Crystal record: Li4ScMn3O8 (C2/m)

The starting structure is that of Li4BiNi3O8 (R-3m), with Ni replaced by Mn, and Bi replaced by Sc.

VASP relaxed the atoms and the lattice in PBE+U, with PBE PAW potentials (Li_sv, O, Sc_sv, Mn_pv), a 520 eV cutoff, Gaussian smearing of 0.05 eV, U = 3.9 eV on Mn d and 5×5×5 k-points along the computed cell's own vectors. r2SCAN was run once at that geometry, with no U, from the same starting spins. The spins are collinear and spin–orbit coupling is left out, so no moment has an orbital part. An atom's moment is the part within a sphere round it, so the atoms' moments needn't add up to the cell's. In a test, such moments on V to Ni lay typically 0.2 to 0.4 μB from measured ordered moments. In a test, a search of spin orders like the one below ended with antiparallel spins for three in four known antiferromagnets, and with parallel ones for seven in eight ferromagnets.

Computing times, on virtual CPUs of a shared server
Method | k-points | Work | Runs | Total CPU time
PBE+U (VASP) | 5×5×5 | 1 cell of 16 atoms, relaxed | 14 | 2.9 h
r2SCAN (VASP) | 5×5×5 | 1 cell of 16 atoms, fixed geometry | 1 | 33 min
A total includes any relaxation, mostly from another method's geometry, and further runs for band edges, spin states, other properties or references, whose cells and meshes can differ.

A machine-learned potential finds that the relaxed structure, once disturbed, distorts and gains about 46 meV per atom or more. The PBE+U formation energy is against the pure elements, each relaxed by the same method but with no U on Mn. It includes the fitted corrections of Wang et al. (2021) that the Materials Project uses: −0.687 eV for each O and −1.668 eV for each Mn. In a test on known compounds, such values lay typically 0.05 eV per atom from measured enthalpies, and over 0.18 in one case of ten. It doesn't show whether the crystal is stable against other compounds.

The crystal is monoclinic (C2/m). Its 16-atom cell in JSON:
{"lattice_angstrom": [[2.9266, 1.8677, 4.8598], [-3.0691, 1.772, 4.9806], [-0.1542, -3.4684, 4.8598]], "species": ["Li", "Li", "Li", "Li", "O", "O", "O", "O", "O", "O", "O", "O", "Sc", "Mn", "Mn", "Mn"], "fractional": [[0.0, 0.5, 0.0], [0.0, 0.0, 0.5], [0.5, 0.0, 0.0], [0.5, 0.5, 0.5], [0.252, 0.7154, 0.252], [0.2328, 0.2545, 0.7402], [0.7402, 0.2545, 0.2328], [0.7329, 0.7813, 0.7329], [0.2671, 0.2187, 0.2671], [0.2598, 0.7455, 0.7672], [0.7672, 0.7455, 0.2598], [0.748, 0.2846, 0.748], [0.0, 0.0, 0.0], [0.0, 0.5, 0.5], [0.5, 0.5, 0.0], [0.5, 0.0, 0.5]]}

Spin moments in μB, in the same order of atoms:
PBE+U: 0.00 0.00 0.00 0.00 −0.02 −0.04 −0.04 0.11 0.11 −0.04 −0.04 −0.02 0.03 3.84 3.84 −3.83
r2SCAN: 0.00 0.00 0.00 0.00 0.01 −0.03 −0.03 0.11 0.11 −0.03 −0.03 0.01 0.03 3.71 3.71 −3.68

Property | Method and value
Net spin moment of the 16-atom cell | PBE+U gives 4.00 μB, r2SCAN gives 4.00 μB
Formation energy | PBE+U gives −2.428 eV/atom
Volume | PBE+U gives 9.70 Å³ per atom

In PBE+U the state given has antiparallel spins that don't cancel, and a gap at the computed k-points. Its spins started with sizes of 5 μB on Mn. The crystal was first relaxed from a start with parallel spins, and one other pattern of signs was then tried at that geometry. That lay 19 meV per atom of Mn below the first state, so it was relaxed in its turn and is the one given. The first had parallel spins, with a net moment of 12.00 μB for this cell. An order that wasn't tried may lie lower. The relaxation kept the symmetry of the atoms and their starting spins. Any distortions of under 0.02 Å were then averaged out. The crystal started in the space group R-3m and ended in C2/m. That change may belong to this one state at 0 K, and need not be seen in a sample.